Relaxed structures: TaMoN2

One point defect at a time was put into TaMoN2: Mo vacancy; Ta vacancy. The perfect cell has 36 atoms. Its lattice was held, and the atoms relaxed.

A neutral Mo vacancy in TaMoN2 (P-3m1), 36-atom cell, relaxed in r2SCAN (VASP):
{"group": "R-3m", "cell": {"a": 8.657, "c": 17.324}, "sites": [["Mo", "6c", 0, 0, 0.329], ["Mo", "18f", 0, 0.3429, 0], ["N", "18h", 0.0996, 0.5498, 0.5828], ["N", "18h", 0.1088, 0.2176, 0.247], ["N", "18h", 0.1108, 0.2217, 0.5849], ["Ta", "3b", 0, 0, 0.5], ["Ta", "6c", 0, 0, 0.1555], ["Ta", "18g", 0, 0.3317, 0.5]]}

A neutral Ta vacancy in TaMoN2 (P-3m1), 36-atom cell, relaxed in r2SCAN (VASP):
{"group": "R-3m", "cell": {"a": 8.657, "c": 17.324}, "sites": [["Mo", "3b", 0, 0, 0.5], ["Mo", "6c", 0, 0, 0.1595], ["Mo", "18g", 0, 0.3368, 0.5], ["N", "18h", 0.1067, 0.5533, 0.75], ["N", "18h", 0.108, 0.554, 0.4165], ["N", "18h", 0.111, 0.5555, 0.0831], ["Ta", "6c", 0, 0, 0.3322], ["Ta", "18f", 0, 0.3299, 0]]}

A neutral Ta vacancy in TaMoN2 (P-3m1), 36-atom cell, relaxed in PBE (VASP):
{"group": "R-3m", "cell": {"a": 8.687, "c": 17.366}, "sites": [["Mo", "3b", 0, 0, 0.5], ["Mo", "6c", 0, 0, 0.1596], ["Mo", "18g", 0, 0.3358, 0.5], ["N", "18h", 0.107, 0.5535, 0.7504], ["N", "18h", 0.1079, 0.554, 0.417], ["N", "18h", 0.111, 0.222, 0.4167], ["Ta", "6c", 0, 0, 0.332], ["Ta", "18f", 0, 0.3298, 0]]}
